Relaxed structures: Pb4Zn2SeTe5

Biaxial strain was applied to Pb4Zn2SeTe5 in the (010) plane. Positive strain is tensile. Indices refer to the conventional cell of the ordered crystal (Pm). The atoms and the rest of the lattice relaxed, so that the only stress is the imposed one.

Pb4Zn2SeTe5 (Pm), -0.8% biaxial strain in the (010) plane, relaxed in PBE (VASP):
{"group": "Pm", "cell": {"a": 7.711, "b": 4.479, "c": 12.237, "beta": 104.05}, "sites": [["Pb", "1a", 0.0311, 0, 0.4941], ["Pb", "1b", 0.3681, 0.5, 0.8185], ["Pb", "1b", 0.5456, 0.5, 0.4773], ["Pb", "1b", 0.7381, 0.5, 0.1853], ["Se", "1a", 0.6667, 0, 0.35], ["Te", "1a", 0.4703, 0, 0.6661], ["Te", "1a", 0.7948, 0, 0.0051], ["Te", "1b", 0.1478, 0.5, 0.3538], ["Te", "1b", 0.3211, 0.5, 0.0762], ["Te", "1b", 0.9598, 0.5, 0.7168], ["Zn", "1a", 0.1401, 0, 0.0714], ["Zn", "1a", 0.8165, 0, 0.7855]]}

Pb4Zn2SeTe5 (Pm), -1.6% biaxial strain in the (010) plane, relaxed in PBE (VASP):
{"group": "Pm", "cell": {"a": 7.648, "b": 4.5, "c": 12.138, "beta": 104.05}, "sites": [["Pb", "1a", 0.0304, 0, 0.4948], ["Pb", "1b", 0.3776, 0.5, 0.8213], ["Pb", "1b", 0.5466, 0.5, 0.478], ["Pb", "1b", 0.7361, 0.5, 0.1858], ["Se", "1a", 0.664, 0, 0.3484], ["Te", "1a", 0.4714, 0, 0.6648], ["Te", "1a", 0.7879, 0, 0.0031], ["Te", "1b", 0.1472, 0.5, 0.354], ["Te", "1b", 0.3165, 0.5, 0.0765], ["Te", "1b", 0.9657, 0.5, 0.7174], ["Zn", "1a", 0.136, 0, 0.0716], ["Zn", "1a", 0.8206, 0, 0.7842]]}

Pb4Zn2SeTe5 (Pm), -2.4% biaxial strain in the (010) plane, relaxed in PBE (VASP):
{"group": "Pm", "cell": {"a": 7.586, "b": 4.521, "c": 12.04, "beta": 104.05}, "sites": [["Pb", "1a", 0.03, 0, 0.4955], ["Pb", "1b", 0.3861, 0.5, 0.8238], ["Pb", "1b", 0.5486, 0.5, 0.479], ["Pb", "1b", 0.7348, 0.5, 0.1866], ["Se", "1a", 0.6613, 0, 0.3467], ["Te", "1a", 0.4717, 0, 0.6635], ["Te", "1a", 0.7816, 0, 0.0015], ["Te", "1b", 0.147, 0.5, 0.3543], ["Te", "1b", 0.3125, 0.5, 0.0765], ["Te", "1b", 0.9703, 0.5, 0.7179], ["Zn", "1a", 0.1325, 0, 0.0714], ["Zn", "1a", 0.8236, 0, 0.7832]]}

Pb4Zn2SeTe5 (Pm), -2.4% biaxial strain in the (010) plane, other dimensions held, relaxed in PBE (VASP):
{"group": "Pm", "cell": {"a": 7.586, "b": 4.46, "c": 12.04, "beta": 104.05}, "sites": [["Pb", "1a", 0.0315, 0, 0.4958], ["Pb", "1b", 0.3895, 0.5, 0.8267], ["Pb", "1b", 0.5482, 0.5, 0.4797], ["Pb", "1b", 0.7345, 0.5, 0.187], ["Se", "1a", 0.6623, 0, 0.3469], ["Te", "1a", 0.4714, 0, 0.6636], ["Te", "1a", 0.7773, 0, 0.9991], ["Te", "1b", 0.1481, 0.5, 0.3524], ["Te", "1b", 0.3116, 0.5, 0.0775], ["Te", "1b", 0.9736, 0.5, 0.7179], ["Zn", "1a", 0.1278, 0, 0.071], ["Zn", "1a", 0.8241, 0, 0.7823]]}
